Sc3B2N5 (I4/mmm)

Sc3B2N5 was built from Sc3Al2N5 (I4/mmm; itself made from ScN by substitution) by replacing Al by B.

Method
We optimised the atoms and lattice with plane-wave PBEsol in VASP, keeping the symmetry. For comparison we relaxed it with the machine-learned potential PET-OMAD-S.

Computing times, on virtual CPUs of a shared server
Method | k-points | One run
PBEsol (VASP) | 10×10×10 | 4.4 min on 1 CPU
PET-OMAD-S | n/a | under 1 s on 1 CPU
One run is the wall time to compute the 10-atom cell from scratch, at fixed geometry with those k-points, plus any analysis of its bands, orbitals and charges, which differs between methods.

A machine-learned potential finds that this structure, once disturbed, distorts and gains at least 909 meV per atom. The density of states is a broadened average over interpolated bands, and can be 20% or more from the value at the Fermi level itself.

Structure
data_Sc3B2N5
_symmetry_space_group_name_H-M 'I4/mmm'
_symmetry_Int_Tables_number 139
_cell_length_a 3.068
_cell_length_b 3.068
_cell_length_c 21.098
_cell_angle_alpha 90
_cell_angle_beta 90
_cell_angle_gamma 90
loop_
_atom_site_label
_atom_site_fract_x
_atom_site_fract_y
_atom_site_fract_z
N1 0 0 0.3086
N2 0 0 0.1025
N3 0 0 0.5
B1 0 0 0.3795
Sc1 0 0 0.1941
Sc2 0 0 0

Stability
At 0 K, PET-OMAD-S finds it unstable, with imaginary vibration at the zone centre (down to 672i cm⁻¹).

Properties
Property | Method and value
Formation energy (eV/atom) | PBEsol gives −0.586, PET-OMAD-S gives −0.607
Volume per atom (Å³) | PBEsol gives 9.93, PET-OMAD-S gives 9.88
Density of states at E_F (states/eV per atom) | PBEsol gives 0.21

It has no band gap in PBEsol, and the states at the Fermi level are mainly N p and Sc d.